Relaxed structures: CdZnAsI

In CdZnAsI, every Cd atom was replaced by Mg, Ca or Hg. Each began in the structure of CdZnAsI, and the atoms and the lattice relaxed within its symmetry.

HgZnAsI (P3m1), held on the lattice of CdZnAsI, relaxed in PBE+D3(BJ) (VASP):
{"group": "P3m1", "cell": {"a": 4.22, "c": 7.575}, "sites": [["As", "1c", "2/3", "1/3", 0.9086], ["Hg", "1c", "2/3", "1/3", 0.5748], ["I", "1b", "1/3", "2/3", 0.333], ["Zn", "1b", "1/3", "2/3", 0.9336]]}
